Relaxed structures: SrCaRu2O6

In SrCaRu2O6 at 12 GPa, every Ru atom was replaced by Ti or Ta. Each began in the structure of SrCaRu2O6, and the atoms and the lattice relaxed at 12 GPa within its symmetry.

SrCaTi2O6 (I-42m), at 12 GPa, relaxed in PBEsol (GPAW) (doubtful):
{"group": "I-42m", "cell": {"a": 5.295, "c": 7.716}, "sites": [["Ca", "2b", 0, 0, 0.5], ["O", "4c", 0, 0.5, 0], ["O", "8i", 0.1965, 0.1965, 0.2612], ["Sr", "2a", 0, 0, 0], ["Ti", "4d", 0, 0.5, 0.25]]}

SrCaTa2O6 (I-42m), at 12 GPa, relaxed in PBEsol (GPAW):
{"group": "I-42m", "cell": {"a": 5.466, "c": 7.966}, "sites": [["Ca", "2b", 0, 0, 0.5], ["O", "4c", 0, 0.5, 0], ["O", "8i", 0.1919, 0.1919, 0.2577], ["Sr", "2a", 0, 0, 0], ["Ta", "4d", 0, 0.5, 0.25]]}
